Relaxed structures: TiB2

In TiB2 at 16 GPa, every Ti atom was replaced by V, Nb or Hf. Each began in the structure of TiB2, and the atoms and the lattice relaxed at 16 GPa within its symmetry.

TiB2 (P6/mmm), at 16 GPa, relaxed in r2SCAN (VASP):
{"group": "P6/mmm", "cell": {"a": 2.979, "c": 3.153}, "sites": [["B", "2d", "1/3", "2/3", 0.5], ["Ti", "1a", 0, 0, 0]]}

TiB2 (P6/mmm), at 16 GPa, relaxed in MS2 (VASP):
{"group": "P6/mmm", "cell": {"a": 2.966, "c": 3.161}, "sites": [["B", "2d", "1/3", "2/3", 0.5], ["Ti", "1a", 0, 0, 0]]}

VB2 (P6/mmm), at 16 GPa, relaxed in r2SCAN (VASP):
{"group": "P6/mmm", "cell": {"a": 2.945, "c": 2.953}, "sites": [["B", "2d", "1/3", "2/3", 0.5], ["V", "1a", 0, 0, 0]]}

VB2 (P6/mmm), at 16 GPa, relaxed in PBEsol (Quantum ESPRESSO):
{"group": "P6/mmm", "cell": {"a": 2.94, "c": 2.927}, "sites": [["B", "2d", "1/3", "2/3", 0.5], ["V", "1a", 0, 0, 0]]}

VB2 (P6/mmm), at 16 GPa, relaxed in PBE (GPAW):
{"group": "P6/mmm", "cell": {"a": 2.955, "c": 2.972}, "sites": [["B", "2d", "1/3", "2/3", 0.5], ["V", "1a", 0, 0, 0]]}

VB2 (P6/mmm), at 16 GPa, relaxed in MS2 (VASP):
{"group": "P6/mmm", "cell": {"a": 2.934, "c": 2.965}, "sites": [["B", "2d", "1/3", "2/3", 0.5], ["V", "1a", 0, 0, 0]]}

NbB2 (P6/mmm), at 16 GPa, relaxed in r2SCAN (VASP):
{"group": "P6/mmm", "cell": {"a": 3.056, "c": 3.259}, "sites": [["B", "2d", "1/3", "2/3", 0.5], ["Nb", "1a", 0, 0, 0]]}

NbB2 (P6/mmm), at 16 GPa, relaxed in PBEsol (Quantum ESPRESSO):
{"group": "P6/mmm", "cell": {"a": 3.051, "c": 3.232}, "sites": [["B", "2d", "1/3", "2/3", 0.5], ["Nb", "1a", 0, 0, 0]]}

NbB2 (P6/mmm), at 16 GPa, relaxed in PBE (GPAW):
{"group": "P6/mmm", "cell": {"a": 3.059, "c": 3.257}, "sites": [["B", "2d", "1/3", "2/3", 0.5], ["Nb", "1a", 0, 0, 0]]}

NbB2 (P6/mmm), at 16 GPa, relaxed in MS2 (VASP):
{"group": "P6/mmm", "cell": {"a": 3.046, "c": 3.298}, "sites": [["B", "2d", "1/3", "2/3", 0.5], ["Nb", "1a", 0, 0, 0]]}

HfB2 (P6/mmm), at 16 GPa, relaxed in r2SCAN (VASP):
{"group": "P6/mmm", "cell": {"a": 3.081, "c": 3.405}, "sites": [["B", "2d", "1/3", "2/3", 0.5], ["Hf", "1a", 0, 0, 0]]}

HfB2 (P6/mmm), at 16 GPa, relaxed in PBE (GPAW):
{"group": "P6/mmm", "cell": {"a": 3.092, "c": 3.42}, "sites": [["B", "2d", "1/3", "2/3", 0.5], ["Hf", "1a", 0, 0, 0]]}
